In2PbMgCl6 (R-3)

This crystal was derived from In2PbMnCl6 (R-3) by replacing Mn by Mg.

Method
We optimised the atoms and lattice with plane-wave r2SCAN in VASP, keeping the symmetry. We then ran the hybrid HSE06 (VASP) on the result. For comparison we relaxed it with PBEsol (VASP) and the machine-learned potential MACE-MPA-0.

Computing times, on virtual CPUs of a shared Intel Xeon server
Method | k-points | One run
r2SCAN (VASP) | 5×5×5 | not given
r2SCAN (GPAW) | 5×5×5 | 12 min on 8 CPUs
PBEsol (VASP) | 5×5×5 | not given
HSE06 (VASP) | 3×3×3 | not given
HSE06+BSE (VASP) | 4×4×4 | not given
MACE-MPA-0 | n/a | under 1 s on 1 CPU
One run is the wall time to compute the 10-atom cell from scratch, at fixed geometry with those k-points, plus any analysis of its bands, orbitals and charges, which differs between methods. The time of a method with +BSE in its name includes its semilocal bands and screening, but not the run whose gap it borrows.

Spin-orbit coupling is left out of the properties listed below, though the crystal holds Pb.

Properties
Property | r2SCAN | HSE06 | PBEsol | MACE-MPA-0
Band gap (eV) | 3.13 | 3.62 | 2.64 | n/a
Formation energy (eV/atom) | −1.411 | n/a | −1.215 | −1.327
Volume per atom (Å³) | 28.77 | n/a | 27.98 | 30.28
Bulk modulus (GPa) | n/a | n/a | n/a | 22
Harmonic-mean electron mass (m_e) | 0.663 | n/a | 0.650 | n/a
Harmonic-mean hole mass (m_e) | 1.94 | n/a | 1.31 | n/a

In r2SCAN the gap is direct; the valence edge is mainly Cl p and In s; the conduction edge is mainly Pb p and In p. Excitons were added by the Bethe-Salpeter equation (HSE06+BSE, in VASP), on r2SCAN bands moved rigidly to the gap of HSE06. The equation's k-mesh and limited bands can put its refractive index 5% off, or 10% near the absorption edge. HSE06's gap is often 1 to 3 eV too narrow in a wide-gap crystal, and about 1 eV in a thin film, which puts the excitons too low by as much, and an index up to 15% too high. In HSE06+BSE, the mean refractive index at 589 nm is 2.28.

Stability
At 0 K, MACE-MPA-0 finds no imaginary vibration in a supercell of 80 atoms.

Structure
data_In2PbMgCl6
_symmetry_space_group_name_H-M 'R-3'
_symmetry_Int_Tables_number 148
_cell_length_a 7.612
_cell_length_b 7.612
_cell_length_c 17.203
_cell_angle_alpha 90
_cell_angle_beta 90
_cell_angle_gamma 120
loop_
_atom_site_label
_atom_site_fract_x
_atom_site_fract_y
_atom_site_fract_z
Cl1 0.2621 0.3725 0.0812
Mg1 0 0 0.5
In1 0 0 0.2723
Pb1 0 0 0

Mg has 6 Cl at 2.50 Å; In has 6 Cl at 3.18 to 3.26 Å; Pb has 6 Cl at 2.88 Å.